Relaxed structures: CoPtPd2Si5

A uniaxial stress strained CoPtPd2Si5 along [0001]. Positive strain is tensile. Indices refer to the conventional cell of the ordered crystal (P3m1). The atoms and the rest of the lattice relaxed, so that the only stress is the imposed one.

CoPtPd2Si5 (P3m1), relaxed in r2SCAN+SOC:
{"group": "P3m1", "cell": {"a": 3.737, "c": 11.329}, "sites": [["Co", "1a", 0, 0, 0.3626], ["Pd", "1b", "1/3", "2/3", 0.987], ["Pd", "1c", "2/3", "1/3", 0.661], ["Pt", "1b", "1/3", "2/3", 0.228], ["Si", "1a", 0, 0, 0.1392], ["Si", "1a", 0, 0, 0.5525], ["Si", "1b", "1/3", "2/3", 0.7712], ["Si", "1c", "2/3", "1/3", 0.4148], ["Si", "1c", "2/3", "1/3", 0.8838]]}

CoPtPd2Si5 (P3m1), relaxed in HSE06:
{"group": "P3m1", "cell": {"a": 3.699, "c": 11.454}, "sites": [["Co", "1a", 0, 0, 0.3637], ["Pd", "1b", "1/3", "2/3", 0.9893], ["Pd", "1c", "2/3", "1/3", 0.6615], ["Pt", "1b", "1/3", "2/3", 0.2272], ["Si", "1a", 0, 0, 0.1372], ["Si", "1a", 0, 0, 0.5513], ["Si", "1b", "1/3", "2/3", 0.7745], ["Si", "1c", "2/3", "1/3", 0.4125], ["Si", "1c", "2/3", "1/3", 0.8828]]}

CoPtPd2Si5 (P3m1), relaxed in HSEsol+SOC:
{"group": "P3m1", "cell": {"a": 3.696, "c": 11.25}, "sites": [["Co", "1a", 0, 0, 0.3628], ["Pd", "1b", "1/3", "2/3", 0.9873], ["Pd", "1c", "2/3", "1/3", 0.6654], ["Pt", "1b", "1/3", "2/3", 0.2279], ["Si", "1a", 0, 0, 0.1383], ["Si", "1a", 0, 0, 0.5525], ["Si", "1b", "1/3", "2/3", 0.7692], ["Si", "1c", "2/3", "1/3", 0.4079], ["Si", "1c", "2/3", "1/3", 0.8887]]}

CoPtPd2Si5 (P3m1), -3% uniaxial strain along [0001], relaxed in r2SCAN:
{"group": "P3m1", "cell": {"a": 3.781, "c": 11.002}, "sites": [["Co", "1a", 0, 0, 0.3622], ["Pd", "1b", "1/3", "2/3", 0.9844], ["Pd", "1c", "2/3", "1/3", 0.6619], ["Pt", "1b", "1/3", "2/3", 0.2302], ["Si", "1a", 0, 0, 0.1386], ["Si", "1a", 0, 0, 0.5564], ["Si", "1b", "1/3", "2/3", 0.7647], ["Si", "1c", "2/3", "1/3", 0.4139], ["Si", "1c", "2/3", "1/3", 0.8877]]}

CoPtPd2Si5 (P3m1), -3% uniaxial strain along [0001], relaxed in PBEsol:
{"group": "P3m1", "cell": {"a": 3.793, "c": 10.822}, "sites": [["Co", "1a", 0, 0, 0.3615], ["Pd", "1b", "1/3", "2/3", 0.9855], ["Pd", "1c", "2/3", "1/3", 0.6631], ["Pt", "1b", "1/3", "2/3", 0.2329], ["Si", "1a", 0, 0, 0.1354], ["Si", "1a", 0, 0, 0.5591], ["Si", "1b", "1/3", "2/3", 0.761], ["Si", "1c", "2/3", "1/3", 0.4086], ["Si", "1c", "2/3", "1/3", 0.893]]}

CoPtPd2Si5 (P3m1), -3% uniaxial strain along [0001], relaxed in r2SCAN+SOC:
{"group": "P3m1", "cell": {"a": 3.782, "c": 10.989}, "sites": [["Co", "1a", 0, 0, 0.3619], ["Pd", "1b", "1/3", "2/3", 0.9848], ["Pd", "1c", "2/3", "1/3", 0.6618], ["Pt", "1b", "1/3", "2/3", 0.2306], ["Si", "1a", 0, 0, 0.1387], ["Si", "1a", 0, 0, 0.5563], ["Si", "1b", "1/3", "2/3", 0.7647], ["Si", "1c", "2/3", "1/3", 0.4135], ["Si", "1c", "2/3", "1/3", 0.8878]]}

CoPtPd2Si5 (P3m1), -3% uniaxial strain along [0001], relaxed in HSE06:
{"group": "P3m1", "cell": {"a": 3.746, "c": 11.102}, "sites": [["Co", "1a", 0, 0, 0.363], ["Pd", "1b", "1/3", "2/3", 0.9851], ["Pd", "1c", "2/3", "1/3", 0.6641], ["Pt", "1b", "1/3", "2/3", 0.2287], ["Si", "1a", 0, 0, 0.1384], ["Si", "1a", 0, 0, 0.5548], ["Si", "1b", "1/3", "2/3", 0.7661], ["Si", "1c", "2/3", "1/3", 0.4115], ["Si", "1c", "2/3", "1/3", 0.8884]]}

CoPtPd2Si5 (P3m1), -3% uniaxial strain along [0001], relaxed in HSEsol+SOC:
{"group": "P3m1", "cell": {"a": 3.739, "c": 10.914}, "sites": [["Co", "1a", 0, 0, 0.3623], ["Pd", "1b", "1/3", "2/3", 0.9852], ["Pd", "1c", "2/3", "1/3", 0.665], ["Pt", "1b", "1/3", "2/3", 0.2304], ["Si", "1a", 0, 0, 0.1378], ["Si", "1a", 0, 0, 0.5561], ["Si", "1b", "1/3", "2/3", 0.7634], ["Si", "1c", "2/3", "1/3", 0.4085], ["Si", "1c", "2/3", "1/3", 0.8912]]}

CoPtPd2Si5 (P3m1), -1.5% uniaxial strain along [0001], relaxed in r2SCAN:
{"group": "P3m1", "cell": {"a": 3.758, "c": 11.172}, "sites": [["Co", "1a", 0, 0, 0.3626], ["Pd", "1b", "1/3", "2/3", 0.9853], ["Pd", "1c", "2/3", "1/3", 0.6617], ["Pt", "1b", "1/3", "2/3", 0.2286], ["Si", "1a", 0, 0, 0.139], ["Si", "1a", 0, 0, 0.5543], ["Si", "1b", "1/3", "2/3", 0.7678], ["Si", "1c", "2/3", "1/3", 0.4148], ["Si", "1c", "2/3", "1/3", 0.8858]]}

CoPtPd2Si5 (P3m1), -1.5% uniaxial strain along [0001], relaxed in PBEsol:
{"group": "P3m1", "cell": {"a": 3.77, "c": 10.989}, "sites": [["Co", "1a", 0, 0, 0.3617], ["Pd", "1b", "1/3", "2/3", 0.9859], ["Pd", "1c", "2/3", "1/3", 0.6643], ["Pt", "1b", "1/3", "2/3", 0.2308], ["Si", "1a", 0, 0, 0.1364], ["Si", "1a", 0, 0, 0.5568], ["Si", "1b", "1/3", "2/3", 0.7635], ["Si", "1c", "2/3", "1/3", 0.4086], ["Si", "1c", "2/3", "1/3", 0.892]]}

CoPtPd2Si5 (P3m1), -1.5% uniaxial strain along [0001], relaxed in r2SCAN+SOC:
{"group": "P3m1", "cell": {"a": 3.759, "c": 11.159}, "sites": [["Co", "1a", 0, 0, 0.3622], ["Pd", "1b", "1/3", "2/3", 0.9856], ["Pd", "1c", "2/3", "1/3", 0.6617], ["Pt", "1b", "1/3", "2/3", 0.229], ["Si", "1a", 0, 0, 0.1392], ["Si", "1a", 0, 0, 0.5543], ["Si", "1b", "1/3", "2/3", 0.7678], ["Si", "1c", "2/3", "1/3", 0.4143], ["Si", "1c", "2/3", "1/3", 0.8859]]}

CoPtPd2Si5 (P3m1), -1.5% uniaxial strain along [0001], relaxed in HSE06:
{"group": "P3m1", "cell": {"a": 3.724, "c": 11.274}, "sites": [["Co", "1a", 0, 0, 0.3633], ["Pd", "1b", "1/3", "2/3", 0.9865], ["Pd", "1c", "2/3", "1/3", 0.6635], ["Pt", "1b", "1/3", "2/3", 0.2276], ["Si", "1a", 0, 0, 0.1383], ["Si", "1a", 0, 0, 0.5531], ["Si", "1b", "1/3", "2/3", 0.7695], ["Si", "1c", "2/3", "1/3", 0.4118], ["Si", "1c", "2/3", "1/3", 0.8864]]}

CoPtPd2Si5 (P3m1), -1.5% uniaxial strain along [0001], relaxed in HSEsol+SOC:
{"group": "P3m1", "cell": {"a": 3.717, "c": 11.082}, "sites": [["Co", "1a", 0, 0, 0.3626], ["Pd", "1b", "1/3", "2/3", 0.9859], ["Pd", "1c", "2/3", "1/3", 0.6657], ["Pt", "1b", "1/3", "2/3", 0.2288], ["Si", "1a", 0, 0, 0.1383], ["Si", "1a", 0, 0, 0.5541], ["Si", "1b", "1/3", "2/3", 0.7661], ["Si", "1c", "2/3", "1/3", 0.4082], ["Si", "1c", "2/3", "1/3", 0.8902]]}

CoPtPd2Si5 (P3m1), +1.5% uniaxial strain along [0001], relaxed in r2SCAN:
{"group": "P3m1", "cell": {"a": 3.715, "c": 11.513}, "sites": [["Co", "1a", 0, 0, 0.3633], ["Pd", "1b", "1/3", "2/3", 0.9889], ["Pd", "1c", "2/3", "1/3", 0.6595], ["Pt", "1b", "1/3", "2/3", 0.2272], ["Si", "1a", 0, 0, 0.1385], ["Si", "1a", 0, 0, 0.5509], ["Si", "1b", "1/3", "2/3", 0.7751], ["Si", "1c", "2/3", "1/3", 0.4153], ["Si", "1c", "2/3", "1/3", 0.8813]]}

CoPtPd2Si5 (P3m1), +1.5% uniaxial strain along [0001], relaxed in PBEsol:
{"group": "P3m1", "cell": {"a": 3.727, "c": 11.324}, "sites": [["Co", "1a", 0, 0, 0.3624], ["Pd", "1b", "1/3", "2/3", 0.9875], ["Pd", "1c", "2/3", "1/3", 0.6649], ["Pt", "1b", "1/3", "2/3", 0.2281], ["Si", "1a", 0, 0, 0.1373], ["Si", "1a", 0, 0, 0.5534], ["Si", "1b", "1/3", "2/3", 0.7688], ["Si", "1c", "2/3", "1/3", 0.4082], ["Si", "1c", "2/3", "1/3", 0.8893]]}

CoPtPd2Si5 (P3m1), +1.5% uniaxial strain along [0001], relaxed in r2SCAN+SOC:
{"group": "P3m1", "cell": {"a": 3.716, "c": 11.498}, "sites": [["Co", "1a", 0, 0, 0.3629], ["Pd", "1b", "1/3", "2/3", 0.9891], ["Pd", "1c", "2/3", "1/3", 0.6595], ["Pt", "1b", "1/3", "2/3", 0.2275], ["Si", "1a", 0, 0, 0.1387], ["Si", "1a", 0, 0, 0.5508], ["Si", "1b", "1/3", "2/3", 0.775], ["Si", "1c", "2/3", "1/3", 0.415], ["Si", "1c", "2/3", "1/3", 0.8814]]}

CoPtPd2Si5 (P3m1), +1.5% uniaxial strain along [0001], relaxed in HSE06:
{"group": "P3m1", "cell": {"a": 3.678, "c": 11.617}, "sites": [["Co", "1a", 0, 0, 0.3641], ["Pd", "1b", "1/3", "2/3", 0.9923], ["Pd", "1c", "2/3", "1/3", 0.6592], ["Pt", "1b", "1/3", "2/3", 0.2272], ["Si", "1a", 0, 0, 0.1362], ["Si", "1a", 0, 0, 0.5499], ["Si", "1b", "1/3", "2/3", 0.7787], ["Si", "1c", "2/3", "1/3", 0.4127], ["Si", "1c", "2/3", "1/3", 0.8798]]}

CoPtPd2Si5 (P3m1), +1.5% uniaxial strain along [0001], relaxed in HSEsol+SOC:
{"group": "P3m1", "cell": {"a": 3.671, "c": 11.42}, "sites": [["Co", "1a", 0, 0, 0.3633], ["Pd", "1b", "1/3", "2/3", 0.99], ["Pd", "1c", "2/3", "1/3", 0.6628], ["Pt", "1b", "1/3", "2/3", 0.2276], ["Si", "1a", 0, 0, 0.1367], ["Si", "1a", 0, 0, 0.5512], ["Si", "1b", "1/3", "2/3", 0.7742], ["Si", "1c", "2/3", "1/3", 0.4099], ["Si", "1c", "2/3", "1/3", 0.8843]]}

CoPtPd2Si5 (P3m1), +3% uniaxial strain along [0001], relaxed in r2SCAN:
{"group": "P3m1", "cell": {"a": 3.696, "c": 11.683}, "sites": [["Co", "1a", 0, 0, 0.3637], ["Pd", "1b", "1/3", "2/3", 0.9912], ["Pd", "1c", "2/3", "1/3", 0.6579], ["Pt", "1b", "1/3", "2/3", 0.2268], ["Si", "1a", 0, 0, 0.138], ["Si", "1a", 0, 0, 0.5494], ["Si", "1b", "1/3", "2/3", 0.7786], ["Si", "1c", "2/3", "1/3", 0.4151], ["Si", "1c", "2/3", "1/3", 0.8792]]}

CoPtPd2Si5 (P3m1), +3% uniaxial strain along [0001], relaxed in PBEsol:
{"group": "P3m1", "cell": {"a": 3.707, "c": 11.492}, "sites": [["Co", "1a", 0, 0, 0.3627], ["Pd", "1b", "1/3", "2/3", 0.9887], ["Pd", "1c", "2/3", "1/3", 0.6649], ["Pt", "1b", "1/3", "2/3", 0.2273], ["Si", "1a", 0, 0, 0.1373], ["Si", "1a", 0, 0, 0.552], ["Si", "1b", "1/3", "2/3", 0.7713], ["Si", "1c", "2/3", "1/3", 0.4076], ["Si", "1c", "2/3", "1/3", 0.8882]]}

CoPtPd2Si5 (P3m1), +3% uniaxial strain along [0001], relaxed in r2SCAN+SOC:
{"group": "P3m1", "cell": {"a": 3.697, "c": 11.668}, "sites": [["Co", "1a", 0, 0, 0.3633], ["Pd", "1b", "1/3", "2/3", 0.9914], ["Pd", "1c", "2/3", "1/3", 0.6579], ["Pt", "1b", "1/3", "2/3", 0.2271], ["Si", "1a", 0, 0, 0.1383], ["Si", "1a", 0, 0, 0.5493], ["Si", "1b", "1/3", "2/3", 0.7785], ["Si", "1c", "2/3", "1/3", 0.4148], ["Si", "1c", "2/3", "1/3", 0.8793]]}

CoPtPd2Si5 (P3m1), +3% uniaxial strain along [0001], relaxed in HSE06:
{"group": "P3m1", "cell": {"a": 3.661, "c": 11.789}, "sites": [["Co", "1a", 0, 0, 0.3644], ["Pd", "1b", "1/3", "2/3", 0.9943], ["Pd", "1c", "2/3", "1/3", 0.6581], ["Pt", "1b", "1/3", "2/3", 0.227], ["Si", "1a", 0, 0, 0.136], ["Si", "1a", 0, 0, 0.5485], ["Si", "1b", "1/3", "2/3", 0.7812], ["Si", "1c", "2/3", "1/3", 0.4118], ["Si", "1c", "2/3", "1/3", 0.8787]]}

CoPtPd2Si5 (P3m1), +3% uniaxial strain along [0001], relaxed in HSEsol+SOC:
{"group": "P3m1", "cell": {"a": 3.65, "c": 11.589}, "sites": [["Co", "1a", 0, 0, 0.3637], ["Pd", "1b", "1/3", "2/3", 0.9931], ["Pd", "1c", "2/3", "1/3", 0.6604], ["Pt", "1b", "1/3", "2/3", 0.2276], ["Si", "1a", 0, 0, 0.1356], ["Si", "1a", 0, 0, 0.5497], ["Si", "1b", "1/3", "2/3", 0.7786], ["Si", "1c", "2/3", "1/3", 0.4103], ["Si", "1c", "2/3", "1/3", 0.8811]]}

CoPtPd2Si5 (P3m1), +3% uniaxial strain along [0001], other dimensions held, relaxed in r2SCAN:
{"group": "P3m1", "cell": {"a": 3.736, "c": 11.683}, "sites": [["Co", "1a", 0, 0, 0.3637], ["Pd", "1b", "1/3", "2/3", 0.9891], ["Pd", "1c", "2/3", "1/3", 0.6589], ["Pt", "1b", "1/3", "2/3", 0.2264], ["Si", "1a", 0, 0, 0.1407], ["Si", "1a", 0, 0, 0.5501], ["Si", "1b", "1/3", "2/3", 0.7769], ["Si", "1c", "2/3", "1/3", 0.414], ["Si", "1c", "2/3", "1/3", 0.8801]]}

CoPtPd2Si5 (P3m1), +3% uniaxial strain along [0001], other dimensions held, relaxed in PBEsol:
{"group": "P3m1", "cell": {"a": 3.747, "c": 11.492}, "sites": [["Co", "1a", 0, 0, 0.3627], ["Pd", "1b", "1/3", "2/3", 0.9874], ["Pd", "1c", "2/3", "1/3", 0.6667], ["Pt", "1b", "1/3", "2/3", 0.2272], ["Si", "1a", 0, 0, 0.1396], ["Si", "1a", 0, 0, 0.5528], ["Si", "1b", "1/3", "2/3", 0.7693], ["Si", "1c", "2/3", "1/3", 0.4042], ["Si", "1c", "2/3", "1/3", 0.8901]]}

CoPtPd2Si5 (P3m1), +3% uniaxial strain along [0001], other dimensions held, relaxed in r2SCAN+SOC:
{"group": "P3m1", "cell": {"a": 3.737, "c": 11.668}, "sites": [["Co", "1a", 0, 0, 0.3634], ["Pd", "1b", "1/3", "2/3", 0.9893], ["Pd", "1c", "2/3", "1/3", 0.659], ["Pt", "1b", "1/3", "2/3", 0.2267], ["Si", "1a", 0, 0, 0.141], ["Si", "1a", 0, 0, 0.55], ["Si", "1b", "1/3", "2/3", 0.7769], ["Si", "1c", "2/3", "1/3", 0.4136], ["Si", "1c", "2/3", "1/3", 0.8802]]}

CoPtPd2Si5 (P3m1), +3% uniaxial strain along [0001], other dimensions held, relaxed in HSE06:
{"group": "P3m1", "cell": {"a": 3.7, "c": 11.789}, "sites": [["Co", "1a", 0, 0, 0.3643], ["Pd", "1b", "1/3", "2/3", 0.9933], ["Pd", "1c", "2/3", "1/3", 0.6584], ["Pt", "1b", "1/3", "2/3", 0.2268], ["Si", "1a", 0, 0, 0.1381], ["Si", "1a", 0, 0, 0.549], ["Si", "1b", "1/3", "2/3", 0.7808], ["Si", "1c", "2/3", "1/3", 0.4106], ["Si", "1c", "2/3", "1/3", 0.8788]]}

CoPtPd2Si5 (P3m1), +3% uniaxial strain along [0001], other dimensions held, relaxed in HSEsol+SOC:
{"group": "P3m1", "cell": {"a": 3.696, "c": 11.589}, "sites": [["Co", "1a", 0, 0, 0.3633], ["Pd", "1b", "1/3", "2/3", 0.9895], ["Pd", "1c", "2/3", "1/3", 0.6648], ["Pt", "1b", "1/3", "2/3", 0.2268], ["Si", "1a", 0, 0, 0.1397], ["Si", "1a", 0, 0, 0.5504], ["Si", "1b", "1/3", "2/3", 0.7741], ["Si", "1c", "2/3", "1/3", 0.4052], ["Si", "1c", "2/3", "1/3", 0.8862]]}
